Ba2SrSnH8 (P4mm)

This crystal was built from Ba2PbSnF8 (P4mm; itself made from BaSnF4 by substitution) by replacing F by H, then replacing Pb by Sr.

How was it computed?
Quantum ESPRESSO relaxed the cell in PBE+D3(BJ), with SPMS 1.0 norm-conserving PBE pseudopotentials, cutoffs of 50 Ry for the orbitals and 200 Ry for the density, and Gaussian smearing of 0.1 eV.

Computing times, on virtual CPUs of a shared server
Method | k-points | One run
PBE+D3(BJ) (Quantum ESPRESSO) | 8×8×3 | 2.5 min on 2 CPUs
One run is the wall time to compute the 12-atom cell from scratch, at fixed geometry with those k-points, plus any analysis of its bands, orbitals and charges, which differs between methods.

A machine-learned potential finds that this structure, once disturbed, distorts and gains at least 32 meV per atom.

Where are the atoms?
The crystal is tetragonal (P4mm). Its primitive cell in POSCAR format:
Ba2SrSnH8
1.0
4.3281 0 0
0 4.3281 0
0 0 9.7761
H Sn Ba Sr
8 1 2 1
Direct
0 0.5 0.8665
0.5 0 0.8665
0.5 0 0.1593
0 0.5 0.1593
0 0.5 0.5012
0.5 0 0.5012
0 0 0.3323
0.5 0.5 0.6992
0.5 0.5 0.8872
0 0 0.6187
0.5 0.5 0.3335
0 0 0.075

Sn has 5 H at 1.84 to 2.17 Å.

What does the calculation predict?
Formation energy (eV/atom): PBE+D3(BJ) gives −0.359
Volume per atom (Å³): PBE+D3(BJ) gives 15.26

It has no band gap in PBE+D3(BJ).